Relaxed structures: Ta2O5

In Ta2O5, one Ta atom in 12 was replaced by Sc, Mn or In. All runs used one cell of 42 atoms, in which the atoms and the lattice relaxed.

Sc substituting for Ta in Ta2O5 (Cmmm), 1 in 12, spin-polarized, relaxed in r2SCAN:
42
Lattice="3.8515 7.7573 -0.03 -5.8323 0.0021 -6.4841 -5.7305 0.0021 6.5742" pbc="T T T"
Ta -4.854 0.017 -5.158
O -4.849 1.955 -5.184
Ta -4.86 3.881 -5.126
O -0.988 3.947 -3.268
O -4.771 0.014 -3.243
O -4.845 3.881 -3.229
O -0.999 2.013 -1.419
Ta -0.977 3.857 -1.351
Ta -0.953 7.746 -1.372
Ta -8.707 0.017 -1.312
O -4.845 1.958 -1.273
Ta -4.83 3.881 -1.319
O -4.813 5.805 -1.273
O -1.013 5.839 -1.305
O -8.646 1.923 -1.246
O -6.752 0.002 -0.808
O -6.746 3.865 -0.775
O -2.906 3.897 -0.805
O 0.956 3.879 -0.849
O 0.885 7.751 -0.788
O -10.536 0.012 -0.699
O -4.827 0.008 0.89
O -8.666 3.89 0.915
O -4.813 3.881 0.9
O -0.959 3.872 0.855
O -4.799 7.754 0.89
O -0.956 0 0.963
O -2.886 1.937 1.317
O -6.732 5.825 1.347
O 0.962 5.805 1.3
Ta 0.967 7.744 1.326
Ta -6.735 0.002 1.364
O -6.741 1.951 1.443
Ta -2.883 3.845 1.393
Ta -6.734 3.917 1.423
O -2.876 5.811 1.413
O -6.72 0.002 3.238
O 0.914 7.746 3.242
O -2.869 3.813 3.276
O -2.83 5.748 5.125
Ta -2.85 3.903 5.193
Sc -6.704 0.002 5.281

Sc substituting for Ta in Ta2O5 (Cmmm), 1 in 12, spin-polarized, relaxed in PBEsol (doubtful):
42
Lattice="3.8527 7.7627 -0.03 -5.8335 0.0019 -6.4707 -5.732 0.0019 6.5609" pbc="T T T"
O -4.851 1.955 -5.167
Ta -4.857 0.001 -5.146
Ta -4.86 3.884 -5.129
O -4.775 0.015 -3.227
O -4.846 3.884 -3.228
Ta -0.975 3.853 -1.353
Ta -0.966 7.75 -1.353
Ta -8.695 0.017 -1.293
O -4.843 1.959 -1.27
O -0.989 2.015 -1.337
Ta -4.831 3.884 -1.323
O -4.818 5.808 -1.27
O -1 5.84 -1.307
O -8.661 1.927 -1.248
O 0.956 3.882 -0.851
O -6.753 0.002 -0.829
O -6.748 3.875 -0.793
O -2.906 3.892 -0.823
O -10.54 0.003 -0.688
O -2.965 0.001 -0.747
O -0.958 3.88 0.85
O -4.833 0.004 0.901
O -8.669 3.887 0.91
O -4.814 3.884 0.883
O -4.794 7.763 0.901
O -0.956 0 0.976
O -2.89 1.944 1.328
O -6.739 1.965 1.346
O -2.881 5.802 1.316
O 0.963 5.81 1.304
Ta -6.736 0.002 1.435
Ta -2.883 0.001 1.355
Ta -6.735 3.886 1.4
Ta -2.884 3.881 1.37
O -6.73 5.823 1.358
O -6.722 0.002 3.247
O 0.918 7.75 3.245
O -2.873 3.85 3.263
O -6.717 3.917 3.292
Sc -6.706 0.002 5.244
Ta -2.853 3.913 5.178
O -2.839 5.75 5.194

Mn substituting for Ta in Ta2O5 (Cmmm), 1 in 12, spin-polarized, relaxed in r2SCAN:
42
Lattice="3.8318 7.6798 -0.0299 -5.7938 -0.0022 -6.4246 -5.6929 -0.0022 6.5141" pbc="T T T"
Ta -0.988 7.672 -5.192
O -4.832 1.921 -5.131
Ta -4.824 3.837 -5.063
O -4.859 0.005 -3.229
O -4.81 3.837 -3.182
O -4.761 7.669 -3.23
Ta -4.811 0.005 -1.354
Ta -4.78 7.67 -1.355
O -4.845 1.921 -1.253
O -8.602 1.97 -1.259
Ta -4.795 3.837 -1.291
Ta -0.97 3.832 -1.322
O -0.988 5.705 -1.319
O -4.745 5.754 -1.254
O -0.947 1.789 -1.238
O -2.882 0.007 -0.861
O 0.952 3.84 -0.86
O -6.708 -0.003 -0.838
O -2.867 3.749 -0.824
O -6.715 3.925 -0.794
O -6.701 7.668 -0.831
O -0.952 0 0.727
O -8.601 0.003 0.913
O -8.609 3.84 0.914
O -4.778 3.837 0.885
O -0.947 3.834 0.854
O -0.955 7.672 0.854
Ta -2.869 0.005 1.292
O -6.691 1.915 1.298
O -2.859 5.76 1.268
O 0.975 5.756 1.294
O -2.854 1.93 1.374
Ta -6.69 3.822 1.418
Ta -2.858 3.853 1.388
O -6.694 5.745 1.404
Ta -6.689 -0.003 1.536
O -6.675 3.746 3.305
O -2.844 3.928 3.275
O -6.675 -0.003 3.375
Ta -2.826 3.845 5.162
O -2.848 5.888 5.247
Mn -6.66 -0.003 5.27

Mn substituting for Ta in Ta2O5 (Cmmm), 1 in 12, spin-polarized, relaxed in PBEsol:
42
Lattice="3.8301 7.6725 -0.0298 -5.796 0.0003 -6.4076 -5.6954 0.0003 6.4971" pbc="T T T"
Ta -0.992 7.665 -5.18
O -4.822 1.92 -5.115
Ta -4.828 3.837 -5.062
O -4.862 0.009 -3.216
O -4.813 3.837 -3.178
O -4.765 7.664 -3.217
Ta -4.809 0.002 -1.34
O -0.948 1.753 -1.254
O -8.602 1.984 -1.263
Ta -4.799 3.837 -1.288
Ta -0.972 3.815 -1.318
O -0.995 5.689 -1.322
O -4.745 5.754 -1.25
Ta -4.789 7.671 -1.34
O -4.851 1.92 -1.25
O 0.951 3.836 -0.861
O -6.71 0 -0.819
O -2.884 0.01 -0.849
O -2.873 3.746 -0.816
O -6.716 3.928 -0.786
O -6.706 7.663 -0.82
O -0.952 0 0.729
O -0.948 3.81 0.843
O -4.789 0.002 0.885
O -4.782 3.837 0.889
O -8.616 3.863 0.903
O -4.774 7.671 0.885
Ta -2.87 0.008 1.287
O -6.709 1.916 1.285
O -2.849 5.757 1.255
O 0.961 5.753 1.293
O -2.853 1.932 1.394
Ta -6.693 3.82 1.401
Ta -2.863 3.853 1.371
O -6.702 5.741 1.424
Ta -6.692 0 1.522
O -6.681 3.714 3.297
O -2.845 3.959 3.267
O -6.678 0 3.366
Ta -2.83 3.858 5.149
O -2.853 5.92 5.214
Mn -6.663 0 5.255

In substituting for Ta in Ta2O5 (Cmmm), 1 in 12, relaxed in r2SCAN:
42
Lattice="3.8551 7.7661 -0.03 -5.8388 0.0025 -6.5123 -5.7366 0.0025 6.6025" pbc="T T T"
O -4.857 1.956 -5.2
Ta -4.865 3.886 -5.158
Ta -0.998 7.761 -5.174
O -4.85 3.886 -3.252
O -4.726 0.011 -3.234
Ta -0.976 3.856 -1.378
Ta -0.961 7.752 -1.361
Ta -8.71 0.02 -1.301
O -4.855 1.96 -1.278
O -0.995 2.039 -1.311
Ta -4.836 3.886 -1.348
O -4.815 5.812 -1.278
O -1.016 5.842 -1.306
O -8.654 1.93 -1.246
O -6.759 0.003 -0.858
O 0.956 3.883 -0.856
O -6.751 3.88 -0.811
O -2.912 3.892 -0.841
O -10.526 0.009 -0.661
O 0.865 7.763 -0.75
O -4.835 0.003 0.902
O -8.676 3.884 0.926
O -4.818 3.886 0.886
O -0.96 3.888 0.865
O -4.801 7.769 0.902
O -0.956 0 1.069
O -2.894 1.945 1.323
O -6.742 1.973 1.301
O -2.888 5.798 1.271
O 0.965 5.814 1.313
Ta -6.742 0.003 1.423
Ta -2.893 0.008 1.399
Ta -6.742 3.877 1.414
Ta -2.887 3.895 1.384
O -6.735 5.827 1.352
O -6.728 0.003 3.203
O -6.713 3.915 3.306
O -2.886 3.857 3.276
O 0.865 7.759 3.28
In -6.712 0.003 5.244
Ta -2.857 3.913 5.194
O -2.836 5.731 5.262

In substituting for Ta in Ta2O5 (Cmmm), 1 in 12, relaxed in PBEsol:
42
Lattice="3.8568 7.7691 -0.0301 -5.8392 0.0014 -6.5012 -5.7372 0.0014 6.5915" pbc="T T T"
O -4.855 1.956 -5.18
Ta -4.865 3.886 -5.153
Ta -0.999 7.764 -5.166
O -4.727 0.011 -3.226
O -4.85 3.886 -3.244
Ta -0.976 3.862 -1.367
Ta -0.96 7.756 -1.351
Ta -8.71 0.017 -1.29
O -8.656 1.931 -1.259
O -4.855 1.959 -1.287
O -0.992 2.037 -1.317
Ta -4.835 3.886 -1.337
O -4.815 5.813 -1.288
O -1.014 5.841 -1.318
O -6.76 0.002 -0.85
O -6.751 3.882 -0.803
O -2.911 3.891 -0.833
O 0.957 3.885 -0.847
O -10.529 0.008 -0.654
O 0.869 7.765 -0.743
O -8.659 0.002 0.922
O -4.834 0.002 0.892
O -8.676 3.884 0.919
O -4.818 3.886 0.88
O -0.959 3.888 0.859
O -0.956 0 1.075
O -2.897 1.945 1.331
O -6.741 1.972 1.302
O -2.888 5.8 1.272
O 0.964 5.816 1.321
Ta -6.742 0.002 1.404
Ta -2.891 0.007 1.395
Ta -6.742 3.878 1.409
Ta -2.886 3.894 1.378
O -6.731 5.827 1.36
O -6.728 0.002 3.19
O -6.714 3.912 3.302
O -2.884 3.861 3.272
O 0.867 7.76 3.277
In -6.713 0.002 5.229
Ta -2.856 3.909 5.195
O -2.838 5.734 5.244
